Relaxed structures: Ge

In pure Ge, a fraction x of the Ge atoms was replaced by Si. Every composition used one cell of 8 atoms, and the atoms and the lattice relaxed.

Ge (Cmcm), relaxed in PBE (GPAW):
{"group": "Cmcm", "cell": {"a": 4.075, "b": 7.027, "c": 6.694}, "sites": [["Ge", "8f", 0, 0.3329, 0.0627]]}

Ge (Cmcm), relaxed in PBEsol (VASP):
{"group": "Cmcm", "cell": {"a": 4.026, "b": 6.949, "c": 6.618}, "sites": [["Ge", "8f", 0, 0.3331, 0.0627]]}

Ge (Cmcm), relaxed in LDA (CP2K):
{"group": "Cmcm", "cell": {"a": 3.945, "b": 6.812, "c": 6.498}, "sites": [["Ge", "8f", 0, 0.3331, 0.0628]]}

SiGe3 (Imm2), relaxed in PBE (GPAW):
{"group": "Imm2", "cell": {"a": 4.01, "b": 13.217, "c": 6.93}, "sites": [["Ge", "4d", 0, 0.0946, 0.6628], ["Ge", "4d", 0, 0.3408, 0.3331], ["Ge", "4d", 0, 0.4051, 0.6708], ["Si", "4d", 0, 0.1559, 0.3333]]}

SiGe (Cmc21), relaxed in PBE (GPAW):
{"group": "Cmc2_1", "cell": {"a": 3.957, "b": 6.841, "c": 6.525}, "sites": [["Ge", "4a", 0, 0.3332, 0.4371], ["Si", "4a", 0, 0.3332, 0.0629]]}

SiGe (Cmc21), relaxed in PBEsol (VASP):
{"group": "Cmc2_1", "cell": {"a": 3.919, "b": 6.775, "c": 6.465}, "sites": [["Ge", "4a", 0, 0.3331, 0.4371], ["Si", "4a", 0, 0.3333, 0.0629]]}

SiGe (Cmc21), relaxed in r2SCAN (GPAW):
{"group": "Cmc2_1", "cell": {"a": 3.917, "b": 6.773, "c": 6.468}, "sites": [["Ge", "4a", 0, 0.3332, 0.437], ["Si", "4a", 0, 0.3333, 0.063]]}

SiGe (Cmc21), relaxed in LDA (CP2K):
{"group": "Cmc2_1", "cell": {"a": 3.863, "b": 6.678, "c": 6.38}, "sites": [["Ge", "4a", 0, 0.1668, 0.563], ["Si", "4a", 0, 0.1667, 0.937]]}

Si7Ge (Cm), relaxed in PBE (GPAW):
{"group": "Cm", "cell": {"a": 14.465, "b": 3.883, "c": 6.713, "beta": 117.64}, "sites": [["Ge", "2a", 0.4683, 0.5, 0.6357], ["Si", "2a", 0.0317, 0, 0.3606], ["Si", "2a", 0.0337, 0.5, 0.8712], ["Si", "2a", 0.2177, 0, 0.5511], ["Si", "2a", 0.2195, 0.5, 0.0526], ["Si", "2a", 0.2787, 0.5, 0.446], ["Si", "2a", 0.2817, 0, 0.9479], ["Si", "2a", 0.4687, 0, 0.1348]]}

Si (Cmcm), relaxed in PBE (GPAW):
{"group": "Cmcm", "cell": {"a": 3.859, "b": 6.673, "c": 6.37}, "sites": [["Si", "8f", 0, 0.3332, 0.0629]]}

Si (Cmcm), relaxed in r2SCAN (GPAW):
{"group": "Cmcm", "cell": {"a": 3.839, "b": 6.64, "c": 6.346}, "sites": [["Si", "8f", 0, 0.3332, 0.063]]}

Si (Cmcm), relaxed in LDA (CP2K):
{"group": "Cmcm", "cell": {"a": 3.797, "b": 6.565, "c": 6.276}, "sites": [["Si", "8f", 0, 0.3332, 0.063]]}
